Relaxed structures: ZrTa6C7

The amount of Mo in ZrTa6C7 was varied, by putting it in place of one Ta atom (site 1 of 3) in cells of 42 and 14 atoms. In each cell the atoms and the lattice relaxed.

Mo substituting for Ta (site 1 of 3) in ZrTa6C7 (R-3m), 5.56% Mo, relaxed in PBEsol:
42
Lattice="-4.7352 -2.7345 0.0006 -4.7346 2.7335 0.0012 1.5815 -0.9131 -18.0442" pbc="T T T"
Zr -7.886 -0.913 -18.025
Zr -4.733 -0.913 -18.024
Zr -1.575 -0.916 -18.026
C -3.16 -1.821 -16.632
C -4.723 0.913 -16.631
C -1.575 0.9 -16.632
Ta -4.731 -2.736 -15.395
Mo -6.31 -0.003 -15.38
Ta -3.153 -0.004 -15.395
C -4.716 -0.923 -14.119
C -1.576 -0.894 -14.118
C -3.17 1.811 -14.118
Ta -6.311 -1.807 -12.868
Ta -3.141 -1.832 -12.868
Ta -4.748 0.9 -12.868
C -6.312 -0.002 -11.588
C -3.154 -0.002 -11.576
C 0.002 -0.002 -11.577
Ta -7.88 -0.909 -10.297
Ta -4.74 -0.909 -10.297
Ta -1.575 -0.923 -10.298
C -3.156 -1.823 -9.027
C -4.732 0.911 -9.027
C -1.577 0.908 -9.027
Ta -6.312 -0.001 -7.752
Ta -3.156 0.001 -7.758
Ta -0.001 -0.001 -7.758
C -4.733 -0.913 -6.477
C -1.577 -0.91 -6.477
C -3.157 1.821 -6.477
Ta -6.312 -1.822 -5.187
Ta -3.154 -1.825 -5.194
Ta -4.736 0.909 -5.187
C -4.733 -2.734 -3.926
C -6.315 0 -3.924
C -3.156 -0.003 -3.926
Ta -7.89 -0.909 -2.645
Ta -4.736 -0.911 -2.646
Ta -1.58 -0.915 -2.646
C -3.157 -1.823 -1.378
C -4.734 0.911 -1.393
C -1.578 0.911 -1.393

Mo substituting for Ta (site 1 of 3) in ZrTa6C7 (R-3m), 16.7% Mo, relaxed in PBEsol:
14
Lattice="-3.1509 0 0 -1.5754 -2.7287 0 1.5754 0.9096 17.9727" pbc="T T T"
Zr 0 0 0.052
C -1.575 -0.91 1.438
Mo -3.151 -1.819 2.635
C 0 0 3.888
Ta -1.575 -0.91 5.123
C -3.151 -1.819 6.408
Ta 0 0 7.697
C -1.575 -0.91 8.968
Ta -3.151 -1.819 10.242
C 0 0 11.521
Ta -1.575 -0.91 12.805
C -3.151 -1.819 14.075
Ta 0 0 15.352
C -1.575 -0.91 16.618
